Relaxed structures: Ga3AlP3As

In Ga3AlP3As, one Ga atom in 12 (site 3 of 3) was replaced by Si, Ge or In. All runs used one cell of 32 atoms, in which the atoms and the lattice relaxed.

Si substituting for Ga (site 3 of 3) in Ga3AlP3As (Pmm2), 1 in 12, relaxed in r2SCAN:
{"group": "Fmm2", "cell": {"a": 7.79, "b": 15.528, "c": 21.984}, "sites": [["Al", "16e", 0.2487, 0.1253, 0.6214], ["As", "8b", 0.25, 0.25, 0.1874], ["As", "8d", 0.2467, 0, 0.6895], ["Ga", "4a", 0, 0, 0.2558], ["Ga", "4a", 0, 0, 0.4986], ["Ga", "4a", 0, 0, 0.9989], ["Ga", "8c", 0, 0.2489, 0.7527], ["Ga", "8c", 0, 0.2496, 0.9984], ["Ga", "16e", 0.2487, 0.124, 0.3759], ["P", "8b", 0.25, 0.25, 0.4365], ["P", "8c", 0, 0.121, 0.8134], ["P", "8c", 0, 0.1243, 0.0611], ["P", "8c", 0, 0.125, 0.5602], ["P", "8c", 0, 0.1265, 0.3148], ["P", "8d", 0.2499, 0, 0.4376], ["Si", "4a", 0, 0, 0.7539]]}

Si substituting for Ga (site 3 of 3) in Ga3AlP3As (Pmm2), 1 in 12, relaxed in PBEsol:
{"group": "Fmm2", "cell": {"a": 7.779, "b": 15.491, "c": 21.945}, "sites": [["Al", "16e", 0.2486, 0.1253, 0.6212], ["As", "8b", 0.25, 0.25, 0.1876], ["As", "8d", 0.2469, 0, 0.6897], ["Ga", "4a", 0, 0, 0.2562], ["Ga", "4a", 0, 0, 0.4985], ["Ga", "4a", 0, 0, 0.9987], ["Ga", "8c", 0, 0.2487, 0.7529], ["Ga", "8c", 0, 0.2495, 0.9983], ["Ga", "16e", 0.2487, 0.124, 0.376], ["P", "8b", 0.25, 0.25, 0.4365], ["P", "8c", 0, 0.1211, 0.8136], ["P", "8c", 0, 0.1242, 0.0609], ["P", "8c", 0, 0.125, 0.5599], ["P", "8c", 0, 0.1267, 0.315], ["P", "8d", 0.2499, 0, 0.4376], ["Si", "4a", 0, 0, 0.754]]}

Si substituting for Ga (site 3 of 3) in Ga3AlP3As (Pmm2), 1 in 12, relaxed in HSE06:
{"group": "Fmm2", "cell": {"a": 7.811, "b": 15.547, "c": 22.008}, "sites": [["Al", "16e", 0.2489, 0.1253, 0.6215], ["As", "8b", 0.25, 0.25, 0.1874], ["As", "8d", 0.2468, 0, 0.6897], ["Ga", "4a", 0, 0, 0.2554], ["Ga", "4a", 0, 0, 0.499], ["Ga", "4a", 0, 0, 0.999], ["Ga", "8c", 0, 0.2488, 0.7526], ["Ga", "8c", 0, 0.2496, 0.9984], ["Ga", "16e", 0.2488, 0.1237, 0.3758], ["P", "8b", 0.25, 0.25, 0.4364], ["P", "8c", 0, 0.1204, 0.8132], ["P", "8c", 0, 0.1244, 0.0613], ["P", "8c", 0, 0.1252, 0.5605], ["P", "8c", 0, 0.1264, 0.3148], ["P", "8d", 0.2498, 0, 0.4378], ["Si", "4a", 0, 0, 0.7533]]}

Ge substituting for Ga (site 3 of 3) in Ga3AlP3As (Pmm2), 1 in 12, relaxed in r2SCAN:
{"group": "Fmm2", "cell": {"a": 7.813, "b": 15.63, "c": 22.044}, "sites": [["Al", "16e", 0.2493, 0.1257, 0.1213], ["As", "8b", 0.25, 0.25, 0.1877], ["As", "8d", 0.2421, 0, 0.1864], ["Ga", "4a", 0, 0, 0.2554], ["Ga", "4a", 0, 0, 0.4988], ["Ga", "4a", 0, 0, 0.9989], ["Ga", "8c", 0, 0.2495, 0.2534], ["Ga", "8c", 0, 0.25, 0.9982], ["Ga", "16e", 0.2493, 0.1251, 0.3765], ["Ge", "4a", 0, 0, 0.7524], ["P", "8b", 0.25, 0.25, 0.4372], ["P", "8c", 0, 0.125, 0.5604], ["P", "8c", 0, 0.1254, 0.3151], ["P", "8c", 0, 0.1254, 0.06], ["P", "8c", 0, 0.1269, 0.8157], ["P", "8d", 0.2499, 0, 0.9375]]}

Ge substituting for Ga (site 3 of 3) in Ga3AlP3As (Pmm2), 1 in 12, relaxed in PBEsol:
{"group": "Fmm2", "cell": {"a": 7.799, "b": 15.603, "c": 21.963}, "sites": [["Al", "16e", 0.2497, 0.1258, 0.1211], ["As", "8b", 0.25, 0.25, 0.1879], ["As", "8d", 0.2429, 0, 0.1868], ["Ga", "4a", 0, 0, 0.2559], ["Ga", "4a", 0, 0, 0.4987], ["Ga", "4a", 0, 0, 0.9988], ["Ga", "8c", 0, 0.2497, 0.2536], ["Ga", "8c", 0, 0.25, 0.9981], ["Ga", "16e", 0.2491, 0.1249, 0.3766], ["Ge", "4a", 0, 0, 0.7526], ["P", "8b", 0.25, 0.25, 0.437], ["P", "8c", 0, 0.125, 0.56], ["P", "8c", 0, 0.1253, 0.0599], ["P", "8c", 0, 0.1257, 0.3153], ["P", "8c", 0, 0.1262, 0.8156], ["P", "8d", 0.2499, 0, 0.9375]]}

Ge substituting for Ga (site 3 of 3) in Ga3AlP3As (Pmm2), 1 in 12, relaxed in HSE06:
{"group": "Fmm2", "cell": {"a": 7.815, "b": 15.63, "c": 22.131}, "sites": [["Al", "16e", 0.2492, 0.1257, 0.1211], ["As", "8b", 0.25, 0.25, 0.1875], ["As", "8d", 0.2423, 0, 0.1864], ["Ga", "4a", 0, 0, 0.2555], ["Ga", "4a", 0, 0, 0.4991], ["Ga", "4a", 0, 0, 0.999], ["Ga", "8c", 0, 0.2499, 0.4985], ["Ga", "8c", 0, 0.2499, 0.2532], ["Ga", "16e", 0.2492, 0.125, 0.3765], ["Ge", "4a", 0, 0, 0.7521], ["P", "8b", 0.25, 0.25, 0.4372], ["P", "8c", 0, 0.125, 0.5606], ["P", "8c", 0, 0.1254, 0.0602], ["P", "8c", 0, 0.1258, 0.3151], ["P", "8c", 0, 0.1259, 0.8155], ["P", "8d", 0.2499, 0, 0.4376]]}

In substituting for Ga (site 3 of 3) in Ga3AlP3As (Pmm2), 1 in 12, relaxed in r2SCAN:
{"group": "Fmm2", "cell": {"a": 7.831, "b": 15.669, "c": 22.142}, "sites": [["Al", "16e", 0.2485, 0.1262, 0.1208], ["As", "8b", 0.25, 0.25, 0.1878], ["As", "8d", 0.238, 0, 0.1836], ["Ga", "4a", 0, 0, 0.2534], ["Ga", "4a", 0, 0, 0.4986], ["Ga", "4a", 0, 0, 0.9986], ["Ga", "8c", 0, 0.2476, 0.2537], ["Ga", "8c", 0, 0.25, 0.9987], ["Ga", "16e", 0.2486, 0.126, 0.3772], ["In", "4a", 0, 0, 0.7532], ["P", "8b", 0.25, 0.25, 0.4384], ["P", "8c", 0, 0.1238, 0.315], ["P", "8c", 0, 0.1251, 0.5602], ["P", "8c", 0, 0.1259, 0.0594], ["P", "8c", 0, 0.1321, 0.8181], ["P", "8d", 0.2498, 0, 0.9373]]}

In substituting for Ga (site 3 of 3) in Ga3AlP3As (Pmm2), 1 in 12, relaxed in PBEsol:
{"group": "Fmm2", "cell": {"a": 7.816, "b": 15.635, "c": 22.093}, "sites": [["Al", "16e", 0.2486, 0.1263, 0.8794], ["As", "8b", 0.25, 0.25, 0.312], ["As", "8d", 0.2377, 0, 0.8163], ["Ga", "4a", 0, 0, 0.0015], ["Ga", "4a", 0, 0, 0.5015], ["Ga", "4a", 0, 0, 0.7462], ["Ga", "8c", 0, 0.2476, 0.7461], ["Ga", "8c", 0, 0.25, 0.5015], ["Ga", "16e", 0.2486, 0.126, 0.6228], ["In", "4a", 0, 0, 0.2468], ["P", "8b", 0.25, 0.25, 0.0616], ["P", "8c", 0, 0.1238, 0.6848], ["P", "8c", 0, 0.1251, 0.4401], ["P", "8c", 0, 0.1259, 0.9408], ["P", "8c", 0, 0.1319, 0.1818], ["P", "8d", 0.2498, 0, 0.0626]]}

In substituting for Ga (site 3 of 3) in Ga3AlP3As (Pmm2), 1 in 12, relaxed in HSE06:
{"group": "Fmm2", "cell": {"a": 7.84, "b": 15.695, "c": 22.191}, "sites": [["Al", "16e", 0.2486, 0.1262, 0.1207], ["As", "8b", 0.25, 0.25, 0.1876], ["As", "8d", 0.2384, 0, 0.1836], ["Ga", "4a", 0, 0, 0.2534], ["Ga", "4a", 0, 0, 0.4988], ["Ga", "4a", 0, 0, 0.9987], ["Ga", "8c", 0, 0.2477, 0.2536], ["Ga", "8c", 0, 0.25, 0.4988], ["Ga", "16e", 0.2487, 0.126, 0.3772], ["In", "4a", 0, 0, 0.753], ["P", "8b", 0.25, 0.25, 0.4385], ["P", "8c", 0, 0.1239, 0.315], ["P", "8c", 0, 0.1251, 0.5603], ["P", "8c", 0, 0.1259, 0.0595], ["P", "8c", 0, 0.1317, 0.8179], ["P", "8d", 0.2499, 0, 0.9375]]}
